Relaxed structures: Ga2SiSe

Shear strain was applied to Ga2SiSe between [100] and [001]. The strain is the decrease of the right angle between them, in hundredths of a radian. Only the atoms relaxed in the strained cells.

Ga2SiSe (I-42d), relaxed in PBEsol+D3 (GPAW):
{"group": "I-42d", "cell": {"a": 5.656, "c": 11.452}, "sites": [["Ga", "8d", 0.2263, 0.75, 0.125], ["Se", "4b", 0, 0, 0.5], ["Si", "4a", 0, 0, 0]]}

Ga2SiSe (I-42d), relaxed in LDA (SIESTA):
{"group": "I-42d", "cell": {"a": 5.649, "c": 11.425}, "sites": [["Ga", "8d", 0.223, 0.75, 0.125], ["Se", "4b", 0, 0, 0.5], ["Si", "4a", 0, 0, 0]]}

Ga2SiSe (I-42d), +1.5% shear strain between [100] and [001], relaxed in HSE06 (VASP) (doubtful: two programs disagree under PBEsol):
{"group": "C2", "cell": {"a": 12.734, "b": 5.679, "c": 5.679, "beta": 115.62}, "sites": [["Ga", "2a", 0, 0.3478, 0], ["Ga", "2b", 0, 0.9, 0.5], ["Ga", "4c", 0.2491, 0.3744, 0.723], ["Se", "4c", 0.125, 0.6261, 0.8761], ["Si", "4c", 0.125, 0.1255, 0.3741]]}

Ga2SiSe (I-42d), +1.5% shear strain between [100] and [001], relaxed in PBEsol (VASP) (doubtful: two programs disagree under PBEsol):
{"group": "C2", "cell": {"a": 12.694, "b": 5.663, "c": 5.663, "beta": 115.63}, "sites": [["Ga", "2a", 0, 0.3485, 0], ["Ga", "2b", 0, 0.8992, 0.5], ["Ga", "4c", 0.2492, 0.3743, 0.7238], ["Se", "4c", 0.125, 0.6263, 0.8761], ["Si", "4c", 0.125, 0.1256, 0.3741]]}

Ga2SiSe (I-42d), +1.5% shear strain between [100] and [001], relaxed in r2SCAN (VASP) (doubtful: two programs disagree under PBEsol):
{"group": "C2", "cell": {"a": 12.731, "b": 5.678, "c": 5.678, "beta": 115.62}, "sites": [["Ga", "2a", 0, 0.3472, 0], ["Ga", "2b", 0, 0.9009, 0.5], ["Ga", "4c", 0.2492, 0.3743, 0.7224], ["Se", "4c", 0.125, 0.6261, 0.876], ["Si", "4c", 0.125, 0.1256, 0.374]]}

Ga2SiSe (I-42d), +3% shear strain between [100] and [001], relaxed in HSE06 (VASP) (doubtful: two programs disagree under PBEsol):
{"group": "C2", "cell": {"a": 12.658, "b": 5.679, "c": 5.68, "beta": 114.93}, "sites": [["Ga", "2a", 0, 0.3468, 0], ["Ga", "2b", 0, 0.8988, 0.5], ["Ga", "4c", 0.2482, 0.3739, 0.7221], ["Se", "4c", 0.125, 0.6273, 0.8772], ["Si", "4c", 0.125, 0.1261, 0.3732]]}

Ga2SiSe (I-42d), +3% shear strain between [100] and [001], relaxed in PBEsol (VASP) (doubtful: two programs disagree under PBEsol):
{"group": "C2", "cell": {"a": 12.618, "b": 5.663, "c": 5.663, "beta": 114.94}, "sites": [["Ga", "2a", 0, 0.3472, 0], ["Ga", "2b", 0, 0.898, 0.5], ["Ga", "4c", 0.2484, 0.3737, 0.7229], ["Se", "4c", 0.125, 0.6275, 0.8773], ["Si", "4c", 0.125, 0.1262, 0.3733]]}

Ga2SiSe (I-42d), +3% shear strain between [100] and [001], relaxed in r2SCAN (VASP) (doubtful: two programs disagree under PBEsol):
{"group": "C2", "cell": {"a": 12.655, "b": 5.678, "c": 5.678, "beta": 114.93}, "sites": [["Ga", "2a", 0, 0.3462, 0], ["Ga", "2b", 0, 0.8997, 0.5], ["Ga", "4c", 0.2483, 0.3738, 0.7215], ["Se", "4c", 0.125, 0.6272, 0.8771], ["Si", "4c", 0.125, 0.1261, 0.3732]]}

Ga2SiSe (I-42d), +4.5% shear strain between [100] and [001], relaxed in HSE06 (VASP) (doubtful: two programs disagree under PBEsol):
{"group": "C2", "cell": {"a": 12.583, "b": 5.679, "c": 5.681, "beta": 114.23}, "sites": [["Ga", "2a", 0, 0.3456, 0], ["Ga", "2b", 0, 0.8977, 0.5], ["Ga", "4c", 0.2474, 0.3733, 0.7211], ["Se", "4c", 0.125, 0.6284, 0.8783], ["Si", "4c", 0.125, 0.1266, 0.3723]]}

Ga2SiSe (I-42d), +4.5% shear strain between [100] and [001], relaxed in PBEsol (VASP) (doubtful: two programs disagree under PBEsol):
{"group": "C2", "cell": {"a": 12.543, "b": 5.663, "c": 5.664, "beta": 114.24}, "sites": [["Ga", "2a", 0, 0.3461, 0], ["Ga", "2b", 0, 0.8969, 0.5], ["Ga", "4c", 0.2476, 0.3729, 0.7221], ["Se", "4c", 0.125, 0.6287, 0.8783], ["Si", "4c", 0.125, 0.1268, 0.3724]]}

Ga2SiSe (I-42d), +4.5% shear strain between [100] and [001], relaxed in r2SCAN (VASP) (doubtful: two programs disagree under PBEsol):
{"group": "C2", "cell": {"a": 12.579, "b": 5.678, "c": 5.679, "beta": 114.23}, "sites": [["Ga", "2a", 0, 0.3451, 0], ["Ga", "2b", 0, 0.8984, 0.5], ["Ga", "4c", 0.2475, 0.3733, 0.7207], ["Se", "4c", 0.125, 0.6283, 0.8782], ["Si", "4c", 0.125, 0.1267, 0.3724]]}

Ga2SiSe (I-42d), +4.5% shear strain between [100] and [001], relaxed in PBEsol+D3 (GPAW):
{"group": "C2", "cell": {"a": 12.544, "b": 5.655, "c": 5.657, "beta": 114.2}, "sites": [["Ga", "2a", 0, 0.3474, 0], ["Ga", "2b", 0, 0.8945, 0.5], ["Ga", "4c", 0.2479, 0.3726, 0.7242], ["Se", "4c", 0.125, 0.6292, 0.8783], ["Si", "4c", 0.125, 0.1272, 0.3728]]}

Ga2SiSe (I-42d), +4.5% shear strain between [100] and [001], relaxed in LDA (SIESTA):
{"group": "C2", "cell": {"a": 12.517, "b": 5.648, "c": 5.649, "beta": 114.22}, "sites": [["Ga", "2a", 0, 0.3444, 0], ["Ga", "2b", 0, 0.8981, 0.5], ["Ga", "4c", 0.2478, 0.3729, 0.7208], ["Se", "4c", 0.125, 0.6289, 0.8784], ["Si", "4c", 0.125, 0.127, 0.3725]]}
